Relaxed structures: Ta2Nb3TiC6

A uniaxial stress strained Ta2Nb3TiC6 along [010]. Positive strain is tensile. Indices refer to the conventional cell of the ordered crystal (Pm). The atoms and the rest of the lattice relaxed, so that the only stress is the imposed one.

Ta2Nb3TiC6 (Pm), relaxed in PBEsol (VASP):
{"group": "Pm", "cell": {"a": 5.415, "b": 3.13, "c": 7.662, "beta": 90.02}, "sites": [["C", "1a", 0.3309, 0, 0.1633], ["C", "1a", 0.6701, 0, 0.8355], ["C", "1a", 0.9987, 0, 0.5011], ["C", "1b", 0.1636, 0.5, 0.8371], ["C", "1b", 0.5013, 0.5, 0.5004], ["C", "1b", 0.8354, 0.5, 0.1624], ["Nb", "1a", 0.332, 0, 0.6654], ["Nb", "1a", 0.6678, 0, 0.3336], ["Nb", "1b", 0.1653, 0.5, 0.331], ["Ta", "1b", 0.4996, 0.5, 0.0001], ["Ta", "1b", 0.8351, 0.5, 0.6693], ["Ti", "1a", 0.0003, 0, 0.0008]]}

Ta2Nb3TiC6 (Pm), -1.2% uniaxial strain along [010], relaxed in r2SCAN (VASP):
{"group": "Pm", "cell": {"a": 5.465, "b": 3.113, "c": 7.739, "beta": 90.17}, "sites": [["C", "1a", 0.3316, 0, 0.163], ["C", "1a", 0.6698, 0, 0.8353], ["C", "1a", 0.9981, 0, 0.5017], ["C", "1b", 0.1635, 0.5, 0.8371], ["C", "1b", 0.5019, 0.5, 0.5007], ["C", "1b", 0.8349, 0.5, 0.1622], ["Nb", "1a", 0.3314, 0, 0.6641], ["Nb", "1a", 0.6682, 0, 0.3345], ["Nb", "1b", 0.1653, 0.5, 0.3306], ["Ta", "1b", 0.4995, 0.5, 0], ["Ta", "1b", 0.8354, 0.5, 0.6699], ["Ti", "1a", 0.0004, 0, 0.001]]}

Ta2Nb3TiC6 (Pm), -1.2% uniaxial strain along [010], relaxed in PBEsol (VASP):
{"group": "Pm", "cell": {"a": 5.427, "b": 3.093, "c": 7.688, "beta": 90.2}, "sites": [["C", "1a", 0.331, 0, 0.1634], ["C", "1a", 0.67, 0, 0.8355], ["C", "1a", 0.9987, 0, 0.5011], ["C", "1b", 0.1633, 0.5, 0.8373], ["C", "1b", 0.5014, 0.5, 0.5004], ["C", "1b", 0.8356, 0.5, 0.1622], ["Nb", "1a", 0.3318, 0, 0.6655], ["Nb", "1a", 0.6679, 0, 0.3334], ["Nb", "1b", 0.1655, 0.5, 0.331], ["Ta", "1b", 0.4996, 0.5, 0], ["Ta", "1b", 0.835, 0.5, 0.6693], ["Ti", "1a", 0.0003, 0, 0.0008]]}

Ta2Nb3TiC6 (Pm), -2.4% uniaxial strain along [010], relaxed in r2SCAN (VASP):
{"group": "Pm", "cell": {"a": 5.479, "b": 3.076, "c": 7.763, "beta": 90.32}, "sites": [["C", "1a", 0.3319, 0, 0.1631], ["C", "1a", 0.6696, 0, 0.8352], ["C", "1a", 0.998, 0, 0.5016], ["C", "1b", 0.1632, 0.5, 0.8373], ["C", "1b", 0.502, 0.5, 0.5007], ["C", "1b", 0.8351, 0.5, 0.1619], ["Nb", "1a", 0.3308, 0, 0.6642], ["Nb", "1a", 0.6687, 0, 0.3344], ["Nb", "1b", 0.1653, 0.5, 0.3306], ["Ta", "1b", 0.4994, 0.5, 0.9999], ["Ta", "1b", 0.8354, 0.5, 0.67], ["Ti", "1a", 0.0005, 0, 0.0011]]}

Ta2Nb3TiC6 (Pm), -2.4% uniaxial strain along [010], relaxed in PBEsol (VASP):
{"group": "Pm", "cell": {"a": 5.44, "b": 3.055, "c": 7.713, "beta": 90.39}, "sites": [["C", "1a", 0.3311, 0, 0.1635], ["C", "1a", 0.6698, 0, 0.8354], ["C", "1a", 0.9986, 0, 0.5011], ["C", "1b", 0.163, 0.5, 0.8375], ["C", "1b", 0.5014, 0.5, 0.5004], ["C", "1b", 0.8359, 0.5, 0.162], ["Nb", "1a", 0.3314, 0, 0.6655], ["Nb", "1a", 0.6682, 0, 0.3333], ["Nb", "1b", 0.1656, 0.5, 0.331], ["Ta", "1b", 0.4995, 0.5, 0], ["Ta", "1b", 0.8349, 0.5, 0.6694], ["Ti", "1a", 0.0004, 0, 0.0009]]}

Ta2Nb3TiC6 (Pm), -3.6% uniaxial strain along [010], relaxed in r2SCAN (VASP):
{"group": "Pm", "cell": {"a": 5.493, "b": 3.038, "c": 7.789, "beta": 90.5}, "sites": [["C", "1a", 0.3322, 0, 0.1633], ["C", "1a", 0.6694, 0, 0.8351], ["C", "1a", 0.9979, 0, 0.5016], ["C", "1b", 0.163, 0.5, 0.8376], ["C", "1b", 0.502, 0.5, 0.5007], ["C", "1b", 0.8354, 0.5, 0.1616], ["Nb", "1a", 0.3303, 0, 0.6642], ["Nb", "1a", 0.6692, 0, 0.3342], ["Nb", "1b", 0.1652, 0.5, 0.3306], ["Ta", "1b", 0.4993, 0.5, 0.9997], ["Ta", "1b", 0.8356, 0.5, 0.6702], ["Ti", "1a", 0.0006, 0, 0.0012]]}

Ta2Nb3TiC6 (Pm), -3.6% uniaxial strain along [010], relaxed in PBEsol (VASP):
{"group": "Pm", "cell": {"a": 5.455, "b": 3.018, "c": 7.74, "beta": 90.62}, "sites": [["C", "1a", 0.3314, 0, 0.1637], ["C", "1a", 0.6696, 0, 0.8353], ["C", "1a", 0.9985, 0, 0.501], ["C", "1b", 0.1628, 0.5, 0.8377], ["C", "1b", 0.5015, 0.5, 0.5004], ["C", "1b", 0.8361, 0.5, 0.1617], ["Nb", "1a", 0.3309, 0, 0.6655], ["Nb", "1a", 0.6688, 0, 0.3332], ["Nb", "1b", 0.1656, 0.5, 0.331], ["Ta", "1b", 0.4995, 0.5, 0.9998], ["Ta", "1b", 0.8349, 0.5, 0.6695], ["Ti", "1a", 0.0004, 0, 0.0009]]}

Ta2Nb3TiC6 (Pm), -3.6% uniaxial strain along [010], other dimensions held, relaxed in r2SCAN (VASP):
{"group": "Pm", "cell": {"a": 5.452, "b": 3.038, "c": 7.715, "beta": 90.04}, "sites": [["C", "1a", 0.3318, 0, 0.1633], ["C", "1a", 0.6695, 0, 0.8353], ["C", "1a", 0.9981, 0, 0.5014], ["C", "1b", 0.1628, 0.5, 0.8378], ["C", "1b", 0.502, 0.5, 0.5007], ["C", "1b", 0.8357, 0.5, 0.1614], ["Nb", "1a", 0.3305, 0, 0.6646], ["Nb", "1a", 0.669, 0, 0.3339], ["Nb", "1b", 0.1655, 0.5, 0.3308], ["Ta", "1b", 0.4993, 0.5, 0.9998], ["Ta", "1b", 0.8353, 0.5, 0.6698], ["Ti", "1a", 0.0006, 0, 0.0011]]}

Ta2Nb3TiC6 (Pm), -3.6% uniaxial strain along [010], other dimensions held, relaxed in PBEsol (VASP):
{"group": "Pm", "cell": {"a": 5.415, "b": 3.018, "c": 7.662, "beta": 90.02}, "sites": [["C", "1a", 0.331, 0, 0.1637], ["C", "1a", 0.6698, 0, 0.8354], ["C", "1a", 0.9987, 0, 0.5009], ["C", "1b", 0.1625, 0.5, 0.8381], ["C", "1b", 0.5014, 0.5, 0.5004], ["C", "1b", 0.8364, 0.5, 0.1614], ["Nb", "1a", 0.331, 0, 0.6658], ["Nb", "1a", 0.6686, 0, 0.333], ["Nb", "1b", 0.1656, 0.5, 0.3312], ["Ta", "1b", 0.4994, 0.5, 0.9999], ["Ta", "1b", 0.835, 0.5, 0.6693], ["Ti", "1a", 0.0005, 0, 0.0009]]}
